Crystal record: LiCNS (R3m)

This crystal was built from CuCNS (R3m) by replacing Cu by Li.

Structure relaxed by r2SCAN in our DFT code. Also run on that structure: the hybrid HSE06 (our DFT code) and RPA@r2SCAN (VASP). Relaxed separately: PBEsol (our DFT code).

Computing times, on virtual CPUs of a shared AMD EPYC server
Method | k-points | One run
r2SCAN (our DFT code) | 9×9×9 | 38 s on 1 CPU
PBEsol (our DFT code) | 9×9×9 | 23 s on 1 CPU
MS2 (GPAW) | 9×9×9 | not given
B1WC (VASP) | 5×5×5 | not given
HSE06 (our DFT code) | 5×5×5 | 31 s on 1 CPU
RPA@r2SCAN (VASP) | n/a | not given
One run is the wall time to compute the 4-atom cell from scratch, at fixed geometry with those k-points, plus any analysis of its bands, orbitals and charges, which differs between methods. The RPA's time for a cell covers about twenty starts of its program, on the primitive cell and several k-meshes, which count as one run.

The formation energy's elemental references include diamond-cubic C and the S8 molecule. The RPA's numerical error is about 5 meV per atom in a crystal with a clear gap and 15 in one without, or at times three times that, so it doesn't resolve smaller differences.

Band gap (eV): r2SCAN gives 4.77, HSE06 gives 5.57, PBEsol gives 4.30
Formation energy (eV/atom): r2SCAN gives −0.452, PBEsol gives −0.336, RPA@r2SCAN gives −0.451
Volume per atom (Å³): r2SCAN gives 20.42, PBEsol gives 20.36
Mean static permittivity: r2SCAN gives 3.9, PBEsol gives 4.1
Bulk modulus (GPa): PBEsol gives 16
Harmonic-mean electron mass (m_e): r2SCAN gives 1.227, PBEsol gives 1.273
Harmonic-mean hole mass (m_e): r2SCAN gives 1.40, PBEsol gives 1.36

In r2SCAN the gap is indirect; the valence edge is mainly S p and N p; the conduction edge is mainly C p and N p. LDA in the program Quantum ESPRESSO disagrees on the volume per atom, giving 18.78 Å³. The cohesive energies that follow leave out zero-point motion and spin-orbit coupling. Auxiliary-field quantum Monte Carlo (AFQMC, in our DFT code with VASP) gives a cohesive energy of 4.68 ± 0.05 eV/atom at the r2SCAN geometry, while PBEsol gives 5.01, r2SCAN gives 4.64, Hartree-Fock gives 2.96 and the RPA on Hartree-Fock's orbitals gives 4.28.

At 0 K, r2SCAN finds no imaginary vibration at the zone centre.

The crystal is trigonal (R3m). Its primitive cell in fractional coordinates:
a, b, c = 4.164, 4.164, 5.946 Å; α, β, γ = 110.5°, 90°, 60°
C 0.8121 0.3758 0.5638
N 0.8834 0.2332 0.3498
S 0.7109 0.5782 0.8674
Li 0.0013 0.9973 0.996